Computed properties of In3AuSb4 (P4/mmm)

In3AuSb4 was derived from In3AlSb4 (P4/mmm; itself made from InSb by substitution) by replacing Al by Au.

How was it computed?
We optimised the atoms and lattice with plane-wave r2SCAN in VASP, keeping the symmetry. We then ran the hybrid HSE06 (VASP) on the result. For comparison we relaxed it with PBEsol (VASP) and the machine-learned potential PET-MAD-S 1.6.

Computing times, on virtual CPUs of a shared Intel Xeon server
Method | k-points | One run
r2SCAN (VASP) | 9×9×3 | not given
r2SCAN (GPAW) | 9×9×3 | 5.4 min on 8 CPUs
PBEsol (VASP) | 9×9×3 | not given
MS2 (VASP) | 9×9×3 | not given
MS-B86bl (VASP) | 9×9×3 | not given
HSE06 (VASP) | 10×10×4 | not given
PET-MAD-S 1.6 | n/a | under 1 s on 1 CPU
One run is the wall time to compute the 8-atom cell from scratch, at fixed geometry with those k-points, plus any analysis of its bands, orbitals and charges, which differs between methods. HSE06 (VASP) takes its exact exchange from every second k-point along each axis.

HSE06 tends to make a metal's bands too wide and its moments too large, so a GGA is often nearer to measurement. The density of states is a broadened average over interpolated bands, and can be 20% or more from the value at the Fermi level itself.

What does the calculation predict?
Property | Method and value
Formation energy (eV/atom) | r2SCAN gives −0.039, PBEsol gives −0.005, PET-MAD-S 1.6 gives −0.005
Volume per atom (Å³) | r2SCAN gives 27.00, PBEsol gives 26.26, PET-MAD-S 1.6 gives 26.91
Bulk modulus (GPa) | PET-MAD-S 1.6 gives 52
Density of states at E_F (states/eV per atom) | r2SCAN gives 0.52, HSE06 gives 0.45, PBEsol gives 0.52

It has no band gap in r2SCAN. It has none in HSE06 either.

What is known of its stability?
At 0 K, PET-MAD-S 1.6 finds it unstable, with imaginary vibration in a supercell of 32 atoms (down to 58i cm⁻¹).

Where are the atoms?
Tetragonal, P4/mmm (No. 123), with a = 4.245 Å, c = 11.987 Å
Au 1a (0, 0, 0)
In 2h (1/2, 1/2, 0.2512), 1b (0, 0, 1/2)
Sb 2g (0, 0, 0.2274), 1d (1/2, 1/2, 1/2), 1c (1/2, 1/2, 0)